Relaxed structures: Sn3CGe2

One point defect at a time was put into Sn3CGe2: Sn vacancy (next to 1 C); Ge vacancy (site 2 of 2). The perfect cell has 24 atoms. Its lattice was held, and the atoms relaxed.

Sn3CGe2 (P3m1), relaxed in PBEsol (GPAW):
{"group": "P3m1", "cell": {"a": 4.057, "c": 10.128}, "sites": [["C", "1a", 0, 0, 0.2488], ["Ge", "1b", "1/3", "2/3", 0.5665], ["Ge", "1c", "2/3", "1/3", 0.9273], ["Sn", "1a", 0, 0, 0.0324], ["Sn", "1b", "1/3", "2/3", 0.3053], ["Sn", "1c", "2/3", "1/3", 0.6696]]}

A neutral Sn vacancy (next to 1 C) in Sn3CGe2 (P3m1), 24-atom cell, relaxed in PBEsol (GPAW):
{"group": "P3m1", "cell": {"a": 8.114, "c": 10.128}, "sites": [["C", "1a", 0, 0, 0.7614], ["C", "3d", 0.5008, 0.0017, 0.7606], ["Ge", "1b", "1/3", "2/3", 0.0751], ["Ge", "1c", "2/3", "1/3", 0.4233], ["Ge", "3d", 0.1612, 0.3224, 0.44], ["Ge", "3d", 0.2348, 0.1174, 0.0489], ["Sn", "1b", "1/3", "2/3", 0.3358], ["Sn", "1c", "2/3", "1/3", 0.6928], ["Sn", "3d", 0.1624, 0.3248, 0.7074], ["Sn", "3d", 0.3288, 0.1644, 0.3121], ["Sn", "3d", 0.5097, 0.0193, 0.9789]]}

A neutral Ge vacancy (site 2 of 2) in Sn3CGe2 (P3m1), 24-atom cell, relaxed in PBEsol (GPAW):
{"group": "P3m1", "cell": {"a": 8.114, "c": 10.128}, "sites": [["C", "1b", "1/3", "2/3", 0.7553], ["C", "3d", 0.3373, 0.1687, 0.7463], ["Ge", "1c", "2/3", "1/3", 0.0777], ["Ge", "3d", 0.0171, 0.5086, 0.4246], ["Ge", "3d", 0.1659, 0.3319, 0.0837], ["Sn", "1a", 0, 0, 0.6679], ["Sn", "1b", "1/3", "2/3", 0.9713], ["Sn", "1c", "2/3", "1/3", 0.3404], ["Sn", "3d", 0.133, 0.266, 0.3463], ["Sn", "3d", 0.3275, 0.1637, 0.962], ["Sn", "3d", 0.5017, 0.0033, 0.6884]]}
